In3BAs4 (Pm)

In3BAs4 was built from Al3BN4 (Pm; itself made from AlN by substitution) by replacing Al by In, then replacing N by As.

PBE: plane-wave DFT (VASP), gave the structure
PET-OMat-S: machine-learned potential, relaxed for itself

Computing times, on virtual CPUs of a shared server
Method | k-points | One run
PBE (VASP) | 6×9×5 | 3.8 min on 2 CPUs
PET-OMat-S | n/a | under 1 s on 1 CPU
One run is the wall time to compute the 8-atom cell from scratch, at fixed geometry with those k-points, plus any analysis of its bands, orbitals and charges, which differs between methods.

The crystal is monoclinic (Pm). Its primitive cell in POSCAR format:
In3BAs4
1.0
6.7997 0 0.0043
0 4.0896 0
0.0062 0 7.2236
B As In
1 4 3
Direct
0.5042 0 0.3416
0.8145 0 0.3304
0.4023 0.5 0.2073
0.8937 0.5 0.8417
0.3921 0 0.6132
0.0059 0.5 0.1868
0.5046 0.5 0.832
0.0029 0 0.647

In has 4 As at 2.59 to 2.80 Å; B has 4 As at 2.10 to 2.37 Å.

Method | Formation energy (eV/atom) | Volume per atom (Å³) | Bulk modulus (GPa)
PBE | 0.016 | 25.11 | n/a
PET-OMat-S | 0.013 | 25.14 | 55

It has no band gap in PBE. The tight-binding model GFN1-xTB has no result, as it relaxes the crystal to another structure.

At 0 K, PET-OMat-S finds no imaginary vibration in a supercell of 32 atoms.